Relaxed structures: Ge3Si3N8

In Ge3Si3N8, one Si atom in 6 was replaced by B, Al or Sb. All runs used one cell of 28 atoms, in which the atoms and the lattice relaxed.

B substituting for Si in Ge3Si3N8 (P-6), 1 in 6, spin-polarized, relaxed in PBE (VASP):
28
Lattice="0 0 -5.9717 -3.9184 -6.7843 0 -3.9126 6.7809 0" pbc="T T T"
N -1.512 -2.058 -5.958
Ge -2.459 1.161 -5.969
N -3.932 2.271 -5.962
N -5.276 -0.357 -5.886
Ge -5.623 1.465 -5.943
Ge -3.651 4.121 -5.94
Si -4.192 -3.917 -4.479
N -4.008 -2.178 -4.479
Si -2.356 -1.598 -4.479
B -5.288 -1.229 -4.479
N -2.363 0.132 -4.479
N -6.548 2.067 -4.479
N -2.707 4.691 -4.479
N -5.276 -0.357 -3.071
N -4.963 -4.422 -2.982
N -1.512 -2.058 -3
Ge -2.459 1.161 -2.988
Ge -5.623 1.465 -3.014
N -3.932 2.271 -2.996
Ge -3.651 4.121 -3.017
Si -4.145 -4.002 -1.493
N -3.89 -2.28 -1.493
Si -2.284 -1.614 -1.493
Si -5.269 -1.196 -1.493
N -2.406 0.119 -1.493
N -6.534 1.945 -1.493
N -2.81 4.648 -1.493
N -4.963 -4.422 -0.004

Al substituting for Si in Ge3Si3N8 (P-6), 1 in 6, spin-polarized, relaxed in PBE (VASP):
28
Lattice="0 0 -6.0572 -3.9485 -6.874 0 -3.9808 6.8927 0" pbc="T T T"
N -4.984 -4.505 -6.056
Si -4.161 -4.05 -4.543
N -3.875 -2.351 -4.543
Si -2.313 -1.631 -4.543
Al -5.328 -1.192 -4.543
N -2.452 0.126 -4.543
N -6.607 2.01 -4.543
N -2.919 4.663 -4.543
N -4.984 -4.505 -3.03
N -1.521 -2.059 -3.015
N -5.363 -0.235 -2.957
Ge -2.488 1.18 -3.028
Ge -5.697 1.556 -3.008
N -3.981 2.299 -3.012
Ge -3.758 4.153 -3.029
Si -4.204 -4.009 -1.514
N -3.976 -2.265 -1.514
Si -2.34 -1.613 -1.514
Si -5.372 -1.167 -1.514
N -2.421 0.136 -1.514
N -6.607 2.146 -1.514
N -2.852 4.679 -1.514
N -5.363 -0.235 -0.072
N -1.521 -2.059 -0.013
Ge -2.488 1.18 -0.001
Ge -5.697 1.556 -0.021
N -3.981 2.299 -0.017
Ge -3.758 4.153 0

Sb substituting for Si in Ge3Si3N8 (P-6), 1 in 6, relaxed in PBE (VASP):
28
Lattice="0 0 -6.177 -3.9012 -6.9413 0 -3.9936 6.9951 0" pbc="T T T"
N -4.93 -4.541 -6.175
N -3.969 2.296 -6.175
Si -4.113 -4.14 -4.633
N -3.704 -2.466 -4.633
Si -2.176 -1.649 -4.633
Sb -5.196 -1.035 -4.633
N -2.426 0.114 -4.633
N -6.586 2.015 -4.633
N -2.895 4.631 -4.633
N -4.93 -4.541 -3.09
N -1.433 -2.047 -3.063
Ge -2.473 1.192 -3.082
N -3.969 2.296 -3.09
Ge -3.734 4.131 -3.077
Ge -5.708 1.69 -3.033
N -5.639 -0.133 -2.843
Si -4.198 -3.972 -1.544
N -3.969 -2.209 -1.544
Si -2.288 -1.611 -1.544
Si -5.42 -1.193 -1.544
N -2.41 0.145 -1.544
N -6.57 2.379 -1.544
N -2.803 4.57 -1.544
N -5.639 -0.133 -0.246
Ge -5.708 1.69 -0.056
N -1.433 -2.047 -0.026
Ge -2.473 1.192 -0.006
Ge -3.734 4.131 -0.012
